Relaxed structures: WAg

Hydrostatic pressure was applied to WAg. The atoms and the lattice relaxed at each pressure.

WAg (Pm-3m), at 3 GPa, relaxed in r2SCAN (VASP):
{"group": "Pm-3m", "cell": {"a": 3.184}, "sites": [["Ag", "1a", 0, 0, 0], ["W", "1b", 0.5, 0.5, 0.5]]}

WAg (Pm-3m), at 3 GPa, relaxed in PBEsol (VASP):
{"group": "Pm-3m", "cell": {"a": 3.162}, "sites": [["Ag", "1a", 0, 0, 0], ["W", "1b", 0.5, 0.5, 0.5]]}

WAg (Pm-3m), at 6 GPa, relaxed in r2SCAN (VASP):
{"group": "Pm-3m", "cell": {"a": 3.17}, "sites": [["Ag", "1a", 0, 0, 0], ["W", "1b", 0.5, 0.5, 0.5]]}

WAg (Pm-3m), at 6 GPa, relaxed in PBEsol (VASP):
{"group": "Pm-3m", "cell": {"a": 3.15}, "sites": [["Ag", "1a", 0, 0, 0], ["W", "1b", 0.5, 0.5, 0.5]]}

WAg (Pm-3m), at 9 GPa, relaxed in r2SCAN (VASP):
{"group": "Pm-3m", "cell": {"a": 3.158}, "sites": [["Ag", "1a", 0, 0, 0], ["W", "1b", 0.5, 0.5, 0.5]]}

WAg (Pm-3m), at 9 GPa, relaxed in PBEsol (VASP):
{"group": "Pm-3m", "cell": {"a": 3.138}, "sites": [["Ag", "1a", 0, 0, 0], ["W", "1b", 0.5, 0.5, 0.5]]}

WAg (Pm-3m), at 12 GPa, relaxed in r2SCAN (VASP):
{"group": "Pm-3m", "cell": {"a": 3.146}, "sites": [["Ag", "1a", 0, 0, 0], ["W", "1b", 0.5, 0.5, 0.5]]}

WAg (Pm-3m), at 12 GPa, relaxed in PBEsol (VASP):
{"group": "Pm-3m", "cell": {"a": 3.126}, "sites": [["Ag", "1a", 0, 0, 0], ["W", "1b", 0.5, 0.5, 0.5]]}
